Relaxed structures: Ti4SnC2Se

In Ti4SnC2Se, one Ti atom in 16 (site 1 of 2) was replaced by Mo or Hf. All runs used one cell of 32 atoms, in which the atoms and the lattice relaxed.

Mo substituting for Ti (site 1 of 2) in Ti4SnC2Se (P-6m2), 1 in 16, relaxed in r2SCAN:
{"group": "P3m1", "cell": {"a": 6.446, "c": 12.634}, "sites": [["C", "1b", "1/3", "2/3", 0.2673], ["C", "1b", "1/3", "2/3", 0.7325], ["C", "3d", 0.334, 0.167, 0.7326], ["C", "3d", 0.3391, 0.1696, 0.2672], ["Mo", "1a", 0, 0, 0.3491], ["Se", "1c", "2/3", "1/3", 0.4988], ["Se", "3d", 0.1663, 0.3327, 0.5002], ["Sn", "1a", 0, 0, 0.0003], ["Sn", "3d", 0.0008, 0.5004, 0.0004], ["Ti", "1a", 0, 0, 0.6446], ["Ti", "1c", "2/3", "1/3", 0.1841], ["Ti", "1c", "2/3", "1/3", 0.8182], ["Ti", "3d", 0.0007, 0.5004, 0.3555], ["Ti", "3d", 0.1659, 0.3317, 0.1839], ["Ti", "3d", 0.167, 0.3339, 0.8177], ["Ti", "3d", 0.5001, 0.0001, 0.6441]]}

Mo substituting for Ti (site 1 of 2) in Ti4SnC2Se (P-6m2), 1 in 16, relaxed in PBEsol:
{"group": "P3m1", "cell": {"a": 6.373, "c": 12.573}, "sites": [["C", "1b", "1/3", "2/3", 0.2669], ["C", "1b", "1/3", "2/3", 0.7327], ["C", "3d", 0.3339, 0.167, 0.7329], ["C", "3d", 0.3371, 0.1685, 0.2669], ["Mo", "1a", 0, 0, 0.3511], ["Se", "1c", "2/3", "1/3", 0.4986], ["Se", "3d", 0.1667, 0.3333, 0.5002], ["Sn", "1a", 0, 0, 0.0002], ["Sn", "3d", 0.0005, 0.5002, 0.0003], ["Ti", "1a", 0, 0, 0.6444], ["Ti", "1c", "2/3", "1/3", 0.184], ["Ti", "1c", "2/3", "1/3", 0.8184], ["Ti", "3d", 0.0013, 0.5006, 0.3561], ["Ti", "3d", 0.1664, 0.3327, 0.1829], ["Ti", "3d", 0.1669, 0.3339, 0.818], ["Ti", "3d", 0.5003, 0.0005, 0.6439]]}

Hf substituting for Ti (site 1 of 2) in Ti4SnC2Se (P-6m2), 1 in 16, relaxed in r2SCAN:
{"group": "P3m1", "cell": {"a": 6.458, "c": 12.723}, "sites": [["C", "1b", "1/3", "2/3", 0.2668], ["C", "1b", "1/3", "2/3", 0.7333], ["C", "3d", 0.3328, 0.1664, 0.7332], ["C", "3d", 0.3388, 0.1694, 0.2649], ["Hf", "1a", 0, 0, 0.3585], ["Se", "1c", "2/3", "1/3", 0.5005], ["Se", "3d", 0.1696, 0.3391, 0.5032], ["Sn", "1a", 0, 0, 0.9997], ["Sn", "3d", 0.0002, 0.5001, 0.9991], ["Ti", "1a", 0, 0, 0.6455], ["Ti", "1c", "2/3", "1/3", 0.1801], ["Ti", "1c", "2/3", "1/3", 0.8177], ["Ti", "3d", 0.0002, 0.5001, 0.3543], ["Ti", "3d", 0.1665, 0.3331, 0.8178], ["Ti", "3d", 0.1684, 0.3368, 0.1805], ["Ti", "3d", 0.5005, 0.001, 0.6462]]}

Hf substituting for Ti (site 1 of 2) in Ti4SnC2Se (P-6m2), 1 in 16, relaxed in PBEsol:
{"group": "P3m1", "cell": {"a": 6.391, "c": 12.649}, "sites": [["C", "1b", "1/3", "2/3", 0.2668], ["C", "1b", "1/3", "2/3", 0.7335], ["C", "3d", 0.3328, 0.1664, 0.7334], ["C", "3d", 0.339, 0.1695, 0.2644], ["Hf", "1a", 0, 0, 0.3589], ["Se", "1c", "2/3", "1/3", 0.5007], ["Se", "3d", 0.1698, 0.3396, 0.5035], ["Sn", "1a", 0, 0, 0.9997], ["Sn", "3d", 0.0002, 0.5001, 0.999], ["Ti", "1a", 0, 0, 0.6448], ["Ti", "1c", "2/3", "1/3", 0.1796], ["Ti", "1c", "2/3", "1/3", 0.8179], ["Ti", "3d", 0.1665, 0.333, 0.818], ["Ti", "3d", 0.1683, 0.3366, 0.1804], ["Ti", "3d", 0.5001, 0.0002, 0.3549], ["Ti", "3d", 0.5005, 0.0009, 0.6458]]}
